Relaxed structures: Cu3AsSe4

In Cu3AsSe4, one Cu atom in 12 (site 1 of 2) was replaced by B or Ca. All runs used one cell of 32 atoms, in which the atoms and the lattice relaxed.

B substituting for Cu (site 1 of 2) in Cu3AsSe4 (I-42m), 1 in 12, relaxed in r2SCAN (VASP):
{"group": "I-4m2", "cell": {"a": 7.938, "c": 21.464}, "sites": [["As", "4e", 0, 0, 0.2585], ["As", "4f", 0, 0.5, 0.5048], ["B", "2a", 0, 0, 0], ["Cu", "2b", 0, 0, 0.5], ["Cu", "2c", 0, 0.5, 0.25], ["Cu", "2d", 0, 0.5, 0.75], ["Cu", "16j", 0.2397, 0.2458, 0.1229], ["Se", "8i", 0, 0.2027, 0.9411], ["Se", "8i", 0, 0.2481, 0.1897], ["Se", "8i", 0, 0.255, 0.4359], ["Se", "8i", 0, 0.2686, 0.6786]]}

B substituting for Cu (site 1 of 2) in Cu3AsSe4 (I-42m), 1 in 12, relaxed in PBEsol (VASP):
{"group": "I-4m2", "cell": {"a": 7.898, "c": 21.248}, "sites": [["As", "4e", 0, 0, 0.259], ["As", "4f", 0, 0.5, 0.506], ["B", "2a", 0, 0, 0], ["Cu", "2b", 0, 0, 0.5], ["Cu", "2c", 0, 0.5, 0.25], ["Cu", "2d", 0, 0.5, 0.75], ["Cu", "16j", 0.2399, 0.2462, 0.1226], ["Se", "8i", 0, 0.2026, 0.9405], ["Se", "8i", 0, 0.2506, 0.1889], ["Se", "8i", 0, 0.2525, 0.4358], ["Se", "8i", 0, 0.2716, 0.6778]]}

Ca substituting for Cu (site 1 of 2) in Cu3AsSe4 (I-42m), 1 in 12, relaxed in r2SCAN (VASP):
{"group": "I-4m2", "cell": {"a": 8.065, "c": 21.978}, "sites": [["As", "4e", 0, 0, 0.2457], ["As", "4f", 0, 0.5, 0.501], ["Ca", "2a", 0, 0, 0], ["Cu", "2b", 0, 0, 0.5], ["Cu", "2c", 0, 0.5, 0.25], ["Cu", "2d", 0, 0.5, 0.75], ["Cu", "16j", 0.2362, 0.2456, 0.3717], ["Se", "8i", 0, 0.238, 0.4357], ["Se", "8i", 0, 0.2458, 0.6897], ["Se", "8i", 0, 0.2591, 0.1839], ["Se", "8i", 0, 0.2781, 0.9244]]}

Ca substituting for Cu (site 1 of 2) in Cu3AsSe4 (I-42m), 1 in 12, relaxed in PBEsol (VASP):
{"group": "I-4m2", "cell": {"a": 8.013, "c": 21.822}, "sites": [["As", "4e", 0, 0, 0.2449], ["As", "4f", 0, 0.5, 0.5006], ["Ca", "2a", 0, 0, 0], ["Cu", "2b", 0, 0, 0.5], ["Cu", "2c", 0, 0.5, 0.25], ["Cu", "2d", 0, 0.5, 0.75], ["Cu", "16j", 0.2371, 0.2453, 0.3717], ["Se", "8i", 0, 0.2354, 0.435], ["Se", "8i", 0, 0.2484, 0.6893], ["Se", "8i", 0, 0.2637, 0.1833], ["Se", "8i", 0, 0.2766, 0.9234]]}
